Relaxed structures: ZnSb2O4

One point defect at a time was put into ZnSb2O4: O vacancy (next to 1 Sb and 2 Zn); O vacancy (next to 2 Sb and 1 Zn); Li interstitial. The perfect cell has 28 atoms. Its lattice was held, and the atoms relaxed.

ZnSb2O4 (P42/mbc), relaxed in r2SCAN (VASP):
{"group": "P4_2/mbc", "cell": {"a": 8.537, "c": 5.958}, "sites": [["O", "8g", 0.1801, 0.6801, 0.25], ["O", "8h", 0.0951, 0.36, 0.5], ["Sb", "8h", 0.1634, 0.1774, 0], ["Zn", "4d", 0, 0.5, 0.25]]}

A neutral O vacancy (next to 1 Sb and 2 Zn) in ZnSb2O4 (P42/mbc), 28-atom cell, relaxed in r2SCAN (VASP):
27
Lattice="0 0 5.9585 8.5368 0 0 0 8.5368 0" pbc="T T T"
O 5.451 0.806 0
Sb 1.375 1.539 0
Sb 5.666 2.748 0
O 1.185 3.487 0
O 7.342 5.098 0
Sb 2.859 5.746 0
Sb 7.095 7.036 0
O 3.119 7.706 0
O 2.729 1.554 1.478
O 6.989 2.712 1.494
Zn 0.011 4.32 1.5
O 1.568 5.846 1.508
O 5.737 6.969 1.496
Zn 4.257 8.528 1.49
O 5.066 1.114 2.979
Sb 7.03 1.371 2.979
Sb 2.746 2.884 2.979
O 0.812 3.092 2.979
O 7.643 5.384 2.979
Sb 5.737 5.615 2.979
Sb 1.784 7.273 2.979
O 2.729 1.554 4.48
O 6.989 2.712 4.464
Zn 0.011 4.32 4.458
O 1.568 5.846 4.451
O 5.737 6.969 4.462
Zn 4.257 8.528 4.469

A neutral O vacancy (next to 1 Sb and 2 Zn) in ZnSb2O4 (P42/mbc), 28-atom cell, relaxed in PBEsol (VASP):
27
Lattice="0 0 5.9994 8.4292 0 0 0 8.4292 0" pbc="T T T"
O 5.429 0.76 0
Sb 1.351 1.502 0
Sb 5.603 2.73 0
O 1.219 3.477 0
O 7.206 5.005 0
Sb 2.828 5.65 0
Sb 6.987 6.968 0
O 3.025 7.638 0
O 2.709 1.517 1.489
O 6.932 2.693 1.499
Zn 0.011 4.27 1.51
O 1.548 5.754 1.533
O 5.626 6.881 1.507
Zn 4.201 8.424 1.503
O 4.987 1.148 3
Sb 6.979 1.353 3
Sb 2.728 2.85 3
O 0.77 3.006 3
O 7.563 5.351 3
Sb 5.639 5.522 3
Sb 1.772 7.195 3
O 2.709 1.517 4.511
O 6.932 2.693 4.5
Zn 0.011 4.27 4.49
O 1.548 5.754 4.467
O 5.626 6.881 4.492
Zn 4.201 8.424 4.497

A neutral O vacancy (next to 2 Sb and 1 Zn) in ZnSb2O4 (P42/mbc), 28-atom cell, relaxed in r2SCAN (VASP):
27
Lattice="0 0 5.9585 8.5368 0 0 0 8.5368 0" pbc="T T T"
O 5.457 0.799 0.012
Sb 5.63 2.738 0.021
O 7.368 5.1 0.017
Sb 7.181 7.047 0.001
O 2.791 1.628 1.449
O 6.99 2.721 1.49
Zn 0.016 4.285 1.49
O 1.53 5.798 1.49
O 5.897 7.059 1.53
Zn 4.246 8.514 1.49
O 5.067 1.188 2.967
Sb 7.007 1.362 2.958
Sb 2.778 2.913 2.978
O 0.831 3.099 2.963
O 7.75 5.43 3.05
Sb 5.792 5.696 2.985
O 3.511 7.311 2.984
Sb 1.562 6.993 3.131
Zn 4.275 0.007 4.469
O 2.751 1.569 4.454
O 6.958 2.689 4.469
Zn 8.414 4.145 4.469
O 5.837 7.02 4.483
Sb 2.724 5.83 5.807
O 1.162 3.481 5.888
Sb 1.428 1.523 5.952
O 3.042 7.78 5.954

A neutral O vacancy (next to 2 Sb and 1 Zn) in ZnSb2O4 (P42/mbc), 28-atom cell, relaxed in PBEsol (VASP):
27
Lattice="0 0 5.9994 8.4292 0 0 0 8.4292 0" pbc="T T T"
O 5.424 0.757 0.017
Sb 5.557 2.718 0.018
O 7.232 5.017 0.022
Sb 7.096 6.986 0.011
O 2.778 1.597 1.446
O 6.919 2.704 1.5
Zn 0.004 4.218 1.5
O 1.49 5.705 1.5
Zn 4.175 8.39 1.5
O 5.811 6.993 1.554
O 4.972 1.209 2.983
Sb 6.932 1.342 2.982
Sb 2.772 2.882 2.989
O 0.803 3.017 2.977
Sb 5.7 5.628 3.02
O 3.49 7.152 3.013
O 7.693 5.409 3.079
Sb 1.505 6.88 3.165
Zn 4.215 0 4.5
O 2.749 1.542 4.482
O 6.888 2.673 4.5
Zn 8.336 4.121 4.5
O 5.757 6.964 4.517
Sb 2.666 5.719 5.834
O 1.194 3.479 5.92
Sb 1.414 1.485 5.979
O 2.937 7.705 5.986

A neutral Li interstitial in ZnSb2O4 (P42/mbc), 28-atom cell, relaxed in r2SCAN (VASP):
29
Lattice="0 0 5.9585 8.5368 0 0 0 8.5368 0" pbc="T T T"
Sb 2.795 5.638 0.018
O 3.054 7.589 0.119
Sb 5.494 2.417 0.436
O 7.028 5.346 0.511
O 2.717 1.523 1.424
O 7.245 2.57 1.392
Zn 0.036 4.205 1.461
O 5.883 7.422 1.543
O 1.533 5.661 1.559
Zn 4.065 8.411 1.642
O 5.156 1.493 2.371
Sb 5.966 5.64 2.409
Sb 2.803 2.832 2.97
O 0.84 2.979 2.986
Sb 1.234 7.081 2.978
O 7.815 5.479 3.07
O 3.211 7.371 3.06
Sb 7.055 1.547 3.167
O 6.754 3.092 4.405
Zn 0.051 4.167 4.414
O 2.849 1.495 4.475
O 5.654 6.663 4.473
Zn 4.132 8.239 4.545
O 1.41 5.792 4.554
Li 5.953 4.787 5.034
O 5.656 0.645 5.499
Sb 7.021 7.363 5.783
Sb 1.371 1.426 5.89
O 1.14 3.398 5.906
